Relaxed structures: MnCo2Ge

In MnCo2Ge, one Mn atom in 8 was replaced by Be, Y or Lu. All runs used one cell of 32 atoms, in which the atoms and the lattice relaxed.

MnCo2Ge (Fm-3m), spin-polarized, relaxed in r2SCAN+rVV10:
{"group": "Fm-3m", "cell": {"a": 5.668}, "sites": [["Co", "8c", 0.25, 0.25, 0.25], ["Ge", "4b", 0, 0, 0.5], ["Mn", "4a", 0, 0, 0]]}

Be substituting for Mn in MnCo2Ge (Fm-3m), 1 in 8, spin-polarized, relaxed in r2SCAN:
{"group": "Fm-3m", "cell": {"a": 11.319}, "sites": [["Be", "4a", 0, 0, 0], ["Co", "32f", 0.1228, 0.1228, 0.1228], ["Co", "32f", 0.1251, 0.1251, 0.3749], ["Ge", "8c", 0.25, 0.25, 0.25], ["Ge", "24e", 0, 0, 0.2489], ["Mn", "4b", 0, 0, 0.5], ["Mn", "24d", 0, 0.25, 0.25]]}

Be substituting for Mn in MnCo2Ge (Fm-3m), 1 in 8, spin-polarized, relaxed in PBEsol:
{"group": "Fm-3m", "cell": {"a": 11.253}, "sites": [["Be", "4a", 0, 0, 0], ["Co", "32f", 0.1227, 0.1227, 0.1227], ["Co", "32f", 0.1251, 0.1251, 0.3749], ["Ge", "8c", 0.25, 0.25, 0.25], ["Ge", "24e", 0, 0, 0.2494], ["Mn", "4b", 0, 0, 0.5], ["Mn", "24d", 0, 0.25, 0.25]]}

Be substituting for Mn in MnCo2Ge (Fm-3m), 1 in 8, spin-polarized, relaxed in r2SCAN+rVV10:
{"group": "Fm-3m", "cell": {"a": 11.285}, "sites": [["Be", "4a", 0, 0, 0], ["Co", "32f", 0.1229, 0.1229, 0.1229], ["Co", "32f", 0.1251, 0.1251, 0.3749], ["Ge", "8c", 0.25, 0.25, 0.25], ["Ge", "24e", 0, 0, 0.249], ["Mn", "4b", 0, 0, 0.5], ["Mn", "24d", 0, 0.25, 0.25]]}

Y substituting for Mn in MnCo2Ge (Fm-3m), 1 in 8, spin-polarized, relaxed in r2SCAN:
{"group": "Fm-3m", "cell": {"a": 11.498}, "sites": [["Co", "32f", 0.1254, 0.1254, 0.3746], ["Co", "32f", 0.1299, 0.1299, 0.1299], ["Ge", "8c", 0.25, 0.25, 0.25], ["Ge", "24e", 0, 0, 0.255], ["Mn", "4b", 0, 0, 0.5], ["Mn", "24d", 0, 0.25, 0.25], ["Y", "4a", 0, 0, 0]]}

Y substituting for Mn in MnCo2Ge (Fm-3m), 1 in 8, spin-polarized, relaxed in PBEsol:
{"group": "Fm-3m", "cell": {"a": 11.426}, "sites": [["Co", "32f", 0.1253, 0.1253, 0.3747], ["Co", "32f", 0.1301, 0.1301, 0.1301], ["Ge", "8c", 0.25, 0.25, 0.25], ["Ge", "24e", 0, 0, 0.2549], ["Mn", "4b", 0, 0, 0.5], ["Mn", "24d", 0, 0.25, 0.25], ["Y", "4a", 0, 0, 0]]}

Y substituting for Mn in MnCo2Ge (Fm-3m), 1 in 8, spin-polarized, relaxed in r2SCAN+rVV10:
{"group": "Fm-3m", "cell": {"a": 11.462}, "sites": [["Co", "32f", 0.1254, 0.1254, 0.3746], ["Co", "32f", 0.1299, 0.1299, 0.1299], ["Ge", "8c", 0.25, 0.25, 0.25], ["Ge", "24e", 0, 0, 0.255], ["Mn", "4b", 0, 0, 0.5], ["Mn", "24d", 0, 0.25, 0.25], ["Y", "4a", 0, 0, 0]]}

Lu substituting for Mn in MnCo2Ge (Fm-3m), 1 in 8, spin-polarized, relaxed in r2SCAN:
{"group": "Fm-3m", "cell": {"a": 11.471}, "sites": [["Co", "32f", 0.1253, 0.1253, 0.3747], ["Co", "32f", 0.1291, 0.1291, 0.1291], ["Ge", "8c", 0.25, 0.25, 0.25], ["Ge", "24e", 0, 0, 0.2535], ["Lu", "4a", 0, 0, 0], ["Mn", "4b", 0, 0, 0.5], ["Mn", "24d", 0, 0.25, 0.25]]}

Lu substituting for Mn in MnCo2Ge (Fm-3m), 1 in 8, spin-polarized, relaxed in PBEsol:
{"group": "Fm-3m", "cell": {"a": 11.403}, "sites": [["Co", "32f", 0.1252, 0.1252, 0.3748], ["Co", "32f", 0.1293, 0.1293, 0.1293], ["Ge", "8c", 0.25, 0.25, 0.25], ["Ge", "24e", 0, 0, 0.2535], ["Lu", "4a", 0, 0, 0], ["Mn", "4b", 0, 0, 0.5], ["Mn", "24d", 0, 0.25, 0.25]]}

Lu substituting for Mn in MnCo2Ge (Fm-3m), 1 in 8, spin-polarized, relaxed in r2SCAN+rVV10:
{"group": "Fm-3m", "cell": {"a": 11.435}, "sites": [["Co", "32f", 0.1253, 0.1253, 0.3747], ["Co", "32f", 0.1291, 0.1291, 0.1291], ["Ge", "8c", 0.25, 0.25, 0.25], ["Ge", "24e", 0, 0, 0.2535], ["Lu", "4a", 0, 0, 0], ["Mn", "4b", 0, 0, 0.5], ["Mn", "24d", 0, 0.25, 0.25]]}
